Computed properties of Cd2Sn2SeS3 (I4/mmm)

Cd2Sn2SeS3 was derived from CaSnS2 (P4/mmm) by replacing 25% of the S by Se in an ordered pattern, then replacing Ca by Cd.

r2SCAN: meta-GGA DFT (VASP), gave the structure
PBEsol: plane-wave DFT (VASP), relaxed for itself
PET-MAD-S 1.6: machine-learned potential, relaxed for itself

Computing times, on virtual CPUs of a shared Intel Xeon server
Method | k-points | One run
r2SCAN (VASP) | 7×7×7 | not given
r2SCAN (GPAW) | 7×7×7 | 4.3 min on 6 CPUs
PBEsol (VASP) | 7×7×7 | not given
rSCAN (VASP) | 7×7×7 | not given
mTASK (VASP) | 7×7×7 | not given
HSE06 (VASP) | 4×4×4 | not given
PET-MAD-S 1.6 | n/a | under 1 s on 1 CPU
One run is the wall time to compute the 8-atom cell from scratch, at fixed geometry with those k-points, plus any analysis of its bands, orbitals and charges, which differs between methods.

The formation energy's elemental references include the S8 molecule. The density of states is a broadened average over interpolated bands, and can be 20% or more from the value at the Fermi level itself.

Property | r2SCAN | PBEsol | PET-MAD-S 1.6
Formation energy (eV/atom) | −0.512 | −0.458 | −0.532
Volume per atom (Å³) | 22.99 | 22.29 | 23.06
Bulk modulus (GPa) | n/a | n/a | 60
Density of states at E_F (states/eV per atom) | 0.16 | 0.19 | n/a

It has no band gap in r2SCAN.

At 0 K, PET-MAD-S 1.6 finds it unstable, with imaginary vibration at the zone centre (down to 82i cm⁻¹).

The crystal is tetragonal (I4/mmm). Its primitive cell in extended XYZ format, in Å:
8
Lattice="-4.0412 4.0412 0 -4.0412 -4.0412 0 4.0412 0 5.6314" pbc="T T T"
Se 0 0 2.816
S -4.041 0 2.816
S -2.021 -2.021 0
S -2.021 2.021 0
Cd -4.041 0 5.564
Cd -4.041 0 0.067
Sn -2.021 -2.021 2.816
Sn -2.021 2.021 2.816